Tetragonal NaAg4I5 from first principles

This crystal was built from NaAg4Cl5 (I4/mmm) by replacing Cl by I.

How was it computed?
The DFT code relaxed the cell in r2SCAN, with the DFT code's soft PAW datasets, plane waves to 500 eV, Gaussian smearing of 0.02 eV. That geometry also served for the hybrid HSE06. A copy was also relaxed with PBEsol.

Computing times, on virtual CPUs of a shared Intel Xeon server
Method | k-points | One run
r2SCAN | 5×5×5 | 71 s on 1 CPU
PBEsol | 5×5×5 | 73 s on 1 CPU
r2SCAN+D3(BJ)-ATM | 5×5×5 | 57 s on 1 CPU
HSE06 | 3×3×3 | 59 s on 2 CPUs
DSH+SOC | 3×3×3 | 3.7 min on 8 CPUs
One run is the wall time to compute the 10-atom cell from scratch, at fixed geometry with those k-points, plus any analysis of its bands, orbitals and charges, which differs between methods. One run of DSH+SOC leaves out the run for its permittivity.

A machine-learned potential finds that this structure, once disturbed, distorts and gains at least 23 meV per atom. Spin-orbit coupling is left out of the properties listed below, though the crystal holds I. The formation energy's elemental references include the I2 molecule.

Where are the atoms?
data_NaAg4I5
_symmetry_space_group_name_H-M 'I4/mmm'
_symmetry_Int_Tables_number 139
_cell_length_a 4.378
_cell_length_b 4.378
_cell_length_c 30.814
_cell_angle_alpha 90
_cell_angle_beta 90
_cell_angle_gamma 90
loop_
_atom_site_label
_atom_site_fract_x
_atom_site_fract_y
_atom_site_fract_z
Na1 0 0 0
I1 0 0 0.5
I2 0 0 0.1034
I3 0 0 0.2996
Ag1 0 0 0.2017
Ag2 0 0 0.399

What does the calculation predict?
Band gap (eV): r2SCAN gives 1.42, HSE06 gives 2.05, PBEsol gives 0.65
Formation energy (eV/atom): r2SCAN gives −0.624, PBEsol gives −0.513
Volume per atom (Å³): r2SCAN gives 29.53, PBEsol gives 27.69
Bulk modulus (GPa): PBEsol gives 38
Harmonic-mean electron mass (m_e): r2SCAN gives 0.474, PBEsol gives 0.445
Long-wavelength refractive index: r2SCAN gives 2.38, PBEsol gives 2.67

In r2SCAN the gap is indirect; the valence edge is mainly I p and Ag d; the conduction edge is mainly Ag s.

What is known of its stability?
At 0 K, r2SCAN finds a vibration that is very soft or unstable.